Relaxed structures: MnB2

In MnB2, one Mn atom in 8 was replaced by Ti, Fe or Co. All runs used one cell of 24 atoms, in which the atoms and the lattice relaxed.

Ti substituting for Mn in MnB2 (P6/mmm), 1 in 8, spin-polarized, not the ground state, relaxed in PBE (VASP):
{"group": "P6/mmm", "cell": {"a": 5.975, "c": 5.965}, "sites": [["B", "4h", "1/3", "2/3", 0.254], ["B", "12o", 0.1678, 0.3357, 0.2531], ["Mn", "1b", 0, 0, 0.5], ["Mn", "3f", 0, 0.5, 0], ["Mn", "3g", 0, 0.5, 0.5], ["Ti", "1a", 0, 0, 0]]}

Fe substituting for Mn in MnB2 (P6/mmm), 1 in 8, spin-polarized, not the ground state, relaxed in PBE (VASP):
{"group": "P6/mmm", "cell": {"a": 5.969, "c": 5.861}, "sites": [["B", "4h", "1/3", "2/3", 0.2493], ["B", "12o", 0.1668, 0.3335, 0.2506], ["Fe", "1a", 0, 0, 0], ["Mn", "1b", 0, 0, 0.5], ["Mn", "3f", 0, 0.5, 0], ["Mn", "3g", 0, 0.5, 0.5]]}

Co substituting for Mn in MnB2 (P6/mmm), 1 in 8, spin-polarized, not the ground state, relaxed in PBE (VASP):
{"group": "P6/mmm", "cell": {"a": 5.978, "c": 5.821}, "sites": [["B", "4h", "1/3", "2/3", 0.2464], ["B", "12o", 0.1665, 0.333, 0.2483], ["Co", "1a", 0, 0, 0], ["Mn", "1b", 0, 0, 0.5], ["Mn", "3f", 0, 0.5, 0], ["Mn", "3g", 0, 0.5, 0.5]]}
